Relaxed structures: TaNbN2

Hydrostatic pressure was applied to TaNbN2. The atoms and the lattice relaxed at each pressure.

TaNbN2 (Pmmn), unstable to distortion according to a learned potential, relaxed in r2SCAN+rVV10 (VASP):
{"group": "Pmmn", "origin": 2, "cell": {"a": 3.077, "b": 4.338, "c": 6.395}, "sites": [["N", "2a", 0.25, 0.25, 0.4035], ["N", "2a", 0.25, 0.25, 0.8938], ["Nb", "2b", 0.25, 0.75, 0.8494], ["Ta", "2b", 0.25, 0.75, 0.348]]}

TaNbN2 (Pmmn), at 2.5 GPa, relaxed in PBE (VASP):
{"group": "Pmmn", "origin": 2, "cell": {"a": 3.088, "b": 4.354, "c": 6.376}, "sites": [["N", "2a", 0.25, 0.25, 0.401], ["N", "2a", 0.25, 0.25, 0.8933], ["Nb", "2b", 0.25, 0.75, 0.8514], ["Ta", "2b", 0.25, 0.75, 0.3496]]}

TaNbN2 (Pmmn), at 2.5 GPa, relaxed in r2SCAN+rVV10 (VASP):
{"group": "Pmmn", "origin": 2, "cell": {"a": 3.069, "b": 4.329, "c": 6.379}, "sites": [["N", "2a", 0.25, 0.25, 0.4034], ["N", "2a", 0.25, 0.25, 0.8941], ["Nb", "2b", 0.25, 0.75, 0.8496], ["Ta", "2b", 0.25, 0.75, 0.3481]]}

TaNbN2 (Pmmn), at 5 GPa, relaxed in PBE (VASP):
{"group": "Pmmn", "origin": 2, "cell": {"a": 3.081, "b": 4.345, "c": 6.359}, "sites": [["N", "2a", 0.25, 0.25, 0.4009], ["N", "2a", 0.25, 0.25, 0.8936], ["Nb", "2b", 0.25, 0.75, 0.8516], ["Ta", "2b", 0.25, 0.75, 0.3497]]}

TaNbN2 (Pmmn), at 5 GPa, relaxed in r2SCAN+rVV10 (VASP):
{"group": "Pmmn", "origin": 2, "cell": {"a": 3.062, "b": 4.319, "c": 6.363}, "sites": [["N", "2a", 0.25, 0.25, 0.4034], ["N", "2a", 0.25, 0.25, 0.8944], ["Nb", "2b", 0.25, 0.75, 0.8497], ["Ta", "2b", 0.25, 0.75, 0.3482]]}

TaNbN2 (Pmmn), at 10 GPa, relaxed in PBE (VASP):
{"group": "Pmmn", "origin": 2, "cell": {"a": 3.066, "b": 4.326, "c": 6.325}, "sites": [["N", "2a", 0.25, 0.25, 0.4009], ["N", "2a", 0.25, 0.25, 0.894], ["Nb", "2b", 0.25, 0.75, 0.8519], ["Ta", "2b", 0.25, 0.75, 0.3499]]}

TaNbN2 (Pmmn), at 10 GPa, relaxed in r2SCAN+rVV10 (VASP):
{"group": "Pmmn", "origin": 2, "cell": {"a": 3.048, "b": 4.302, "c": 6.331}, "sites": [["N", "2a", 0.25, 0.25, 0.4033], ["N", "2a", 0.25, 0.25, 0.8949], ["Nb", "2b", 0.25, 0.75, 0.8499], ["Ta", "2b", 0.25, 0.75, 0.3483]]}
